Monoclinic CoAsS3 from first principles

This crystal was built from CoPS3 (C2/m) by replacing P by As.

r2SCAN+rVV10: meta-GGA DFT (VASP), gave the structure
rev-vdW-DF2: plane-wave DFT (VASP), relaxed for itself

Computing times, on virtual CPUs of a shared Intel Xeon server
Method | k-points | One run
r2SCAN+rVV10 (VASP) | 6×6×5 | 2.8 min on 12 CPUs
rev-vdW-DF2 (VASP) | 6×6×5 | 1.9 min on 4 CPUs
LAK (VASP) | 6×6×5 | 7 min on 4 CPUs
HSE06 (VASP) | 4×4×3 | 63 min on 16 CPUs
One run is the wall time to compute the 10-atom cell from scratch, at fixed geometry with those k-points, plus any analysis of its bands, orbitals and charges, which differs between methods.

A machine-learned potential finds that this structure, once disturbed, distorts and gains at least 39 meV per atom. The properties listed below are for a state with no moment on Co. The formation energy's elemental references include the S8 molecule. The density of states is a broadened average over interpolated bands, and can be 20% or more from the value at the Fermi level itself.

The crystal is monoclinic (C2/m). Its primitive cell in POSCAR format:
CoAsS3
1.0
2.9981 -5.141 0.03
2.9981 5.141 0.03
-1.9382 0 5.9104
As S Co
2 6 2
Direct
0.0671 0.0671 0.7095
0.9329 0.9329 0.2905
0.0714 0.4675 0.7221
0.5325 0.9286 0.2779
0.3292 0.3292 0.2776
0.6708 0.6708 0.7224
0.4675 0.0714 0.7221
0.9286 0.5325 0.2779
0.3328 0.6672 0.5
0.6672 0.3328 0.5

Formation energy (eV/atom): r2SCAN+rVV10 gives −0.294, rev-vdW-DF2 gives −0.336
Volume per atom (Å³): r2SCAN+rVV10 gives 18.28, rev-vdW-DF2 gives 18.22
Density of states at E_F (states/eV per atom): r2SCAN+rVV10 gives 0.09, rev-vdW-DF2 gives 0.06

It has no band gap in r2SCAN+rVV10, and the states at the Fermi level are mainly S p and Co d. Local-orbital LDA in the program SIESTA disagrees on the formation energy, giving −0.510 eV/atom.

At 0 K, local-orbital LDA in the program SIESTA finds almost no stiffness against one strain.